Relaxed structures: LaAlO3

In LaAlO3, every La atom was replaced by Y or In. Each began in the structure of LaAlO3, and the atoms and the lattice relaxed within its symmetry.

InAlO3 (Pm-3m), held on the lattice of LaAlO3, relaxed in PBEsol (Quantum ESPRESSO):
{"group": "Pm-3m", "cell": {"a": 3.774}, "sites": [["Al", "1a", 0, 0, 0], ["In", "1b", 0.5, 0.5, 0.5], ["O", "3d", 0, 0, 0.5]]}
